Relaxed structures: Sb

Hydrostatic pressure was applied to Sb. The atoms and the lattice relaxed at each pressure.

Sb (Pm-3m), unstable to distortion according to a learned potential, relaxed in LAK (VASP):
{"group": "Pm-3m", "cell": {"a": 3.166}, "sites": [["Sb", "1b", 0.5, 0.5, 0.5]]}

Sb (Pm-3m), at 1 GPa, relaxed in LDA+SOC (VASP):
{"group": "Pm-3m", "cell": {"a": 3.033}, "sites": [["Sb", "1b", 0.5, 0.5, 0.5]]}

Sb (Pm-3m), at 1 GPa, relaxed in LAK (VASP):
{"group": "Pm-3m", "cell": {"a": 3.144}, "sites": [["Sb", "1b", 0.5, 0.5, 0.5]]}

Sb (Pm-3m), at 2 GPa, relaxed in PBE (GPAW):
{"group": "Pm-3m", "cell": {"a": 3.067}, "sites": [["Sb", "1b", 0.5, 0.5, 0.5]]}

Sb (Pm-3m), at 2 GPa, relaxed in LDA+SOC (VASP):
{"group": "Pm-3m", "cell": {"a": 3.019}, "sites": [["Sb", "1b", 0.5, 0.5, 0.5]]}

Sb (Pm-3m), at 2 GPa, relaxed in LAK (VASP):
{"group": "Pm-3m", "cell": {"a": 3.124}, "sites": [["Sb", "1b", 0.5, 0.5, 0.5]]}

Sb (Pm-3m), at 3 GPa, relaxed in PBE (GPAW):
{"group": "Pm-3m", "cell": {"a": 3.051}, "sites": [["Sb", "1b", 0.5, 0.5, 0.5]]}

Sb (Pm-3m), at 3 GPa, relaxed in LDA+SOC (VASP):
{"group": "Pm-3m", "cell": {"a": 3.006}, "sites": [["Sb", "1b", 0.5, 0.5, 0.5]]}

Sb (Pm-3m), at 3 GPa, relaxed in LAK (VASP):
{"group": "Pm-3m", "cell": {"a": 3.105}, "sites": [["Sb", "1b", 0.5, 0.5, 0.5]]}
